Crystal record: Cd3HgTe3S (Cm)

This crystal was derived from Cd3HgTe4 (Cm; itself made from CdTe by substitution) by replacing 25% of the Te by S in an ordered pattern.

We optimised the atoms and lattice with plane-wave PBEsol in VASP, keeping the symmetry. We then ran the hybrid HSE06 (VASP) on the result. For comparison we relaxed it with the machine-learned potential SevenNet-l3i5.

Computing times, on virtual CPUs of a shared server
Method | k-points | One run
PBEsol (VASP) | 6×6×6 | 4.8 min on 1 CPU
HSE06 (VASP) | 3×3×3 | 5 min on 8 CPUs
SevenNet-l3i5 | n/a | under 1 s on 1 CPU
One run is the wall time to compute the 8-atom cell from scratch, at fixed geometry with those k-points, plus any analysis of its bands, orbitals and charges, which differs between methods.

Spin-orbit coupling is left out of the properties listed below, though the crystal holds Hg and Te. The formation energy's elemental references include the S8 molecule.

data_Cd3HgTe3S
_symmetry_space_group_name_H-M 'Cm'
_symmetry_Int_Tables_number 8
_cell_length_a 16.57
_cell_length_b 4.485
_cell_length_c 7.741
_cell_angle_alpha 90
_cell_angle_beta 117.75
_cell_angle_gamma 90
loop_
_atom_site_label
_atom_site_fract_x
_atom_site_fract_y
_atom_site_fract_z
Cd1 0.2514 0 0.6076
Cd2 0.9981 0 0.6688
Cd3 0.7622 0 0.0754
S1 0.3117 0 0.9782
Te1 0.0588 0 0.3904
Te2 0.8094 0 0.4783
Te3 0.5695 0 0.901
Hg1 0.4891 0 0.1502

Hg has 1 S at 2.60 and 3 Te at 2.80 to 2.81 Å.

Property | Method and value
Band gap (eV) | PBEsol gives 0.02, HSE06 gives 0.88
Formation energy (eV/atom) | PBEsol gives −0.333, SevenNet-l3i5 gives −0.394
Volume per atom (Å³) | PBEsol gives 31.82, SevenNet-l3i5 gives 33.92
Bulk modulus (GPa) | SevenNet-l3i5 gives 36

The PBEsol gap is so narrow that the bands may be crossed or inverted.

At 0 K, SevenNet-l3i5 finds no imaginary vibration in a supercell of 64 atoms. Its PBEsol energy of mixing from Cd3HgTe4 and Cd3HgS4 in the Cm structure is +29 meV/atom.